Relaxed structures: In6P4AsSb

Biaxial strain was applied to In6P4AsSb in the (0001) plane. Positive strain is tensile. Indices refer to the conventional cell of the ordered crystal (P3m1). The atoms and the rest of the lattice relaxed, so that the only stress is the imposed one.

In6P4AsSb (P3m1), relaxed in PBEsol (Quantum ESPRESSO):
{"group": "P3m1", "cell": {"a": 4.246, "c": 21.001}, "sites": [["As", "1a", 0, 0, 0.6347], ["In", "1a", 0, 0, 0.1579], ["In", "1a", 0, 0, 0.5102], ["In", "1a", 0, 0, 0.8386], ["In", "1c", "2/3", "1/3", 0.3179], ["In", "1c", "2/3", "1/3", 0.6787], ["In", "1c", "2/3", "1/3", 0.9982], ["P", "1a", 0, 0, 0.2804], ["P", "1a", 0, 0, 0.9604], ["P", "1c", "2/3", "1/3", 0.1203], ["P", "1c", "2/3", "1/3", 0.8002], ["Sb", "1c", "2/3", "1/3", 0.4526]]}

In6P4AsSb (P3m1), relaxed in rMS-RPBEl (VASP):
{"group": "P3m1", "cell": {"a": 4.293, "c": 21.234}, "sites": [["As", "1a", 0, 0, 0.6338], ["In", "1a", 0, 0, 0.159], ["In", "1a", 0, 0, 0.5092], ["In", "1a", 0, 0, 0.838], ["In", "1c", "2/3", "1/3", 0.3195], ["In", "1c", "2/3", "1/3", 0.6775], ["In", "1c", "2/3", "1/3", 0.9986], ["P", "1a", 0, 0, 0.2812], ["P", "1a", 0, 0, 0.96], ["P", "1c", "2/3", "1/3", 0.1206], ["P", "1c", "2/3", "1/3", 0.7993], ["Sb", "1c", "2/3", "1/3", 0.4534]]}

In6P4AsSb (P3m1), -1% biaxial strain in the (0001) plane, relaxed in r2SCAN (VASP):
{"group": "P3m1", "cell": {"a": 4.22, "c": 21.225}, "sites": [["As", "1a", 0, 0, 0.6339], ["In", "1a", 0, 0, 0.1591], ["In", "1a", 0, 0, 0.5103], ["In", "1a", 0, 0, 0.8386], ["In", "1c", "2/3", "1/3", 0.3194], ["In", "1c", "2/3", "1/3", 0.6784], ["In", "1c", "2/3", "1/3", 0.9988], ["P", "1a", 0, 0, 0.2803], ["P", "1a", 0, 0, 0.9595], ["P", "1c", "2/3", "1/3", 0.1199], ["P", "1c", "2/3", "1/3", 0.7991], ["Sb", "1c", "2/3", "1/3", 0.4527]]}

In6P4AsSb (P3m1), -1% biaxial strain in the (0001) plane, relaxed in PBEsol (Quantum ESPRESSO):
{"group": "P3m1", "cell": {"a": 4.203, "c": 21.121}, "sites": [["As", "1a", 0, 0, 0.6342], ["In", "1a", 0, 0, 0.1584], ["In", "1a", 0, 0, 0.5107], ["In", "1a", 0, 0, 0.839], ["In", "1c", "2/3", "1/3", 0.3184], ["In", "1c", "2/3", "1/3", 0.6792], ["In", "1c", "2/3", "1/3", 0.9987], ["P", "1a", 0, 0, 0.2799], ["P", "1a", 0, 0, 0.9599], ["P", "1c", "2/3", "1/3", 0.1199], ["P", "1c", "2/3", "1/3", 0.7998], ["Sb", "1c", "2/3", "1/3", 0.452]]}

In6P4AsSb (P3m1), -1% biaxial strain in the (0001) plane, relaxed in rMS-RPBEl (VASP):
{"group": "P3m1", "cell": {"a": 4.25, "c": 21.353}, "sites": [["As", "1a", 0, 0, 0.6335], ["In", "1a", 0, 0, 0.1592], ["In", "1a", 0, 0, 0.5097], ["In", "1a", 0, 0, 0.8386], ["In", "1c", "2/3", "1/3", 0.3197], ["In", "1c", "2/3", "1/3", 0.6781], ["In", "1c", "2/3", "1/3", 0.9989], ["P", "1a", 0, 0, 0.2806], ["P", "1a", 0, 0, 0.9596], ["P", "1c", "2/3", "1/3", 0.1201], ["P", "1c", "2/3", "1/3", 0.7991], ["Sb", "1c", "2/3", "1/3", 0.4528]]}

In6P4AsSb (P3m1), -2% biaxial strain in the (0001) plane, relaxed in r2SCAN (VASP):
{"group": "P3m1", "cell": {"a": 4.177, "c": 21.34}, "sites": [["As", "1a", 0, 0, 0.6335], ["In", "1a", 0, 0, 0.1595], ["In", "1a", 0, 0, 0.5108], ["In", "1a", 0, 0, 0.839], ["In", "1c", "2/3", "1/3", 0.3197], ["In", "1c", "2/3", "1/3", 0.6789], ["In", "1c", "2/3", "1/3", 0.9992], ["P", "1a", 0, 0, 0.2799], ["P", "1a", 0, 0, 0.9591], ["P", "1c", "2/3", "1/3", 0.1194], ["P", "1c", "2/3", "1/3", 0.7988], ["Sb", "1c", "2/3", "1/3", 0.4521]]}

In6P4AsSb (P3m1), -2% biaxial strain in the (0001) plane, relaxed in PBEsol (Quantum ESPRESSO):
{"group": "P3m1", "cell": {"a": 4.161, "c": 21.254}, "sites": [["As", "1a", 0, 0, 0.6336], ["In", "1a", 0, 0, 0.1591], ["In", "1a", 0, 0, 0.511], ["In", "1a", 0, 0, 0.8393], ["In", "1c", "2/3", "1/3", 0.3193], ["In", "1c", "2/3", "1/3", 0.6794], ["In", "1c", "2/3", "1/3", 0.9992], ["P", "1a", 0, 0, 0.2797], ["P", "1a", 0, 0, 0.9593], ["P", "1c", "2/3", "1/3", 0.1194], ["P", "1c", "2/3", "1/3", 0.7991], ["Sb", "1c", "2/3", "1/3", 0.4516]]}

In6P4AsSb (P3m1), -2% biaxial strain in the (0001) plane, relaxed in rMS-RPBEl (VASP):
{"group": "P3m1", "cell": {"a": 4.207, "c": 21.479}, "sites": [["As", "1a", 0, 0, 0.633], ["In", "1a", 0, 0, 0.1595], ["In", "1a", 0, 0, 0.51], ["In", "1a", 0, 0, 0.8393], ["In", "1c", "2/3", "1/3", 0.3198], ["In", "1c", "2/3", "1/3", 0.6787], ["In", "1c", "2/3", "1/3", 0.9996], ["P", "1a", 0, 0, 0.28], ["P", "1a", 0, 0, 0.9595], ["P", "1c", "2/3", "1/3", 0.1197], ["P", "1c", "2/3", "1/3", 0.7989], ["Sb", "1c", "2/3", "1/3", 0.4519]]}

In6P4AsSb (P3m1), -3% biaxial strain in the (0001) plane, relaxed in r2SCAN (VASP):
{"group": "P3m1", "cell": {"a": 4.135, "c": 21.464}, "sites": [["As", "1a", 0, 0, 0.633], ["In", "1a", 0, 0, 0.1599], ["In", "1a", 0, 0, 0.5113], ["In", "1a", 0, 0, 0.8395], ["In", "1c", "2/3", "1/3", 0.3202], ["In", "1c", "2/3", "1/3", 0.6794], ["In", "1c", "2/3", "1/3", 0.9997], ["P", "1a", 0, 0, 0.2794], ["P", "1a", 0, 0, 0.9587], ["P", "1c", "2/3", "1/3", 0.119], ["P", "1c", "2/3", "1/3", 0.7984], ["Sb", "1c", "2/3", "1/3", 0.4515]]}

In6P4AsSb (P3m1), -3% biaxial strain in the (0001) plane, relaxed in PBEsol (Quantum ESPRESSO):
{"group": "P3m1", "cell": {"a": 4.118, "c": 21.413}, "sites": [["As", "1a", 0, 0, 0.6332], ["In", "1a", 0, 0, 0.1597], ["In", "1a", 0, 0, 0.5117], ["In", "1a", 0, 0, 0.8398], ["In", "1c", "2/3", "1/3", 0.3196], ["In", "1c", "2/3", "1/3", 0.6801], ["In", "1c", "2/3", "1/3", 0.9997], ["P", "1a", 0, 0, 0.2791], ["P", "1a", 0, 0, 0.9587], ["P", "1c", "2/3", "1/3", 0.1189], ["P", "1c", "2/3", "1/3", 0.7987], ["Sb", "1c", "2/3", "1/3", 0.4509]]}

In6P4AsSb (P3m1), -3% biaxial strain in the (0001) plane, relaxed in rMS-RPBEl (VASP):
{"group": "P3m1", "cell": {"a": 4.164, "c": 21.607}, "sites": [["As", "1a", 0, 0, 0.6323], ["In", "1a", 0, 0, 0.1604], ["In", "1a", 0, 0, 0.5102], ["In", "1a", 0, 0, 0.8397], ["In", "1c", "2/3", "1/3", 0.0002], ["In", "1c", "2/3", "1/3", 0.3204], ["In", "1c", "2/3", "1/3", 0.679], ["P", "1a", 0, 0, 0.2797], ["P", "1a", 0, 0, 0.959], ["P", "1c", "2/3", "1/3", 0.1195], ["P", "1c", "2/3", "1/3", 0.7983], ["Sb", "1c", "2/3", "1/3", 0.4512]]}

In6P4AsSb (P3m1), -3% biaxial strain in the (0001) plane, other dimensions held, relaxed in r2SCAN (VASP):
{"group": "P3m1", "cell": {"a": 4.135, "c": 21.112}, "sites": [["As", "1a", 0, 0, 0.6334], ["In", "1a", 0, 0, 0.1595], ["In", "1a", 0, 0, 0.511], ["In", "1a", 0, 0, 0.8391], ["In", "1c", "2/3", "1/3", 0.3197], ["In", "1c", "2/3", "1/3", 0.6791], ["In", "1c", "2/3", "1/3", 0.9993], ["P", "1a", 0, 0, 0.2798], ["P", "1a", 0, 0, 0.9592], ["P", "1c", "2/3", "1/3", 0.1195], ["P", "1c", "2/3", "1/3", 0.7989], ["Sb", "1c", "2/3", "1/3", 0.4516]]}

In6P4AsSb (P3m1), -3% biaxial strain in the (0001) plane, other dimensions held, relaxed in PBEsol (Quantum ESPRESSO):
{"group": "P3m1", "cell": {"a": 4.118, "c": 20.999}, "sites": [["As", "1a", 0, 0, 0.6336], ["In", "1a", 0, 0, 0.1591], ["In", "1a", 0, 0, 0.5111], ["In", "1a", 0, 0, 0.8393], ["In", "1c", "2/3", "1/3", 0.3192], ["In", "1c", "2/3", "1/3", 0.6795], ["In", "1c", "2/3", "1/3", 0.9992], ["P", "1a", 0, 0, 0.2796], ["P", "1a", 0, 0, 0.9594], ["P", "1c", "2/3", "1/3", 0.1195], ["P", "1c", "2/3", "1/3", 0.7993], ["Sb", "1c", "2/3", "1/3", 0.4512]]}

In6P4AsSb (P3m1), -3% biaxial strain in the (0001) plane, other dimensions held, relaxed in rMS-RPBEl (VASP):
{"group": "P3m1", "cell": {"a": 4.164, "c": 21.236}, "sites": [["As", "1a", 0, 0, 0.6331], ["In", "1a", 0, 0, 0.1595], ["In", "1a", 0, 0, 0.5104], ["In", "1a", 0, 0, 0.8392], ["In", "1c", "2/3", "1/3", 0.3199], ["In", "1c", "2/3", "1/3", 0.6789], ["In", "1c", "2/3", "1/3", 0.9994], ["P", "1a", 0, 0, 0.28], ["P", "1a", 0, 0, 0.9594], ["P", "1c", "2/3", "1/3", 0.1196], ["P", "1c", "2/3", "1/3", 0.7989], ["Sb", "1c", "2/3", "1/3", 0.4517]]}
